CuInS2 (Pmn21)

CuInS2 was modelled from CuGaS2 (Pmn21; itself made from SnSe by substitution) by replacing Ga by In.

We optimised the atoms and lattice with plane-wave PBE, keeping the symmetry. For comparison we relaxed it with the machine-learned potential PET-MAD-S 1.6.

Computing times, on virtual CPUs of a shared Intel Xeon (Granite Rapids) server
Method | k-points | One run
PBE | 9×5×7 | 2.8 min on 1 CPU
PET-MAD-S 1.6 | n/a | under 1 s on 1 CPU
One run is the wall time to compute the 8-atom cell from scratch, at fixed geometry with those k-points, plus any analysis of its bands, orbitals and charges, which differs between methods.

The formation energy's elemental references include the S8 molecule.

Orthorhombic, Pmn21 (No. 31), with a = 3.982 Å, b = 7.947 Å, c = 5.561 Å
S 2a (0, 0.603, 0.600), 2a (0, 0.141, 0.651)
Cu 2a (0, 0.394, 0.890)
In 2a (0, 0.850, 0.859)

In has 4 S at 2.43 to 2.59 Å; Cu has 4 S at 2.31 to 2.41 Å.

Property | Method and value
Formation energy (eV/atom) | PBE gives −0.440, PET-MAD-S 1.6 gives −0.593
Volume per atom (Å³) | PBE gives 22.00, PET-MAD-S 1.6 gives 21.29
Bulk modulus (GPa) | PBE gives 60, PET-MAD-S 1.6 gives 64
Shear modulus (GPa) | PBE gives 23, PET-MAD-S 1.6 gives 22
Debye temperature from elasticity (K) | PBE gives 268, PET-MAD-S 1.6 gives 261
Highest TO phonon at Γ (cm⁻¹) | PBE gives 327, PET-MAD-S 1.6 gives 355

It has no band gap in PBE.

A sample of this composition has been made, with a cell that fits I-42d (quoted by Xiong et al., 2025).

At 0 K, PBE finds no imaginary vibration at the zone centre.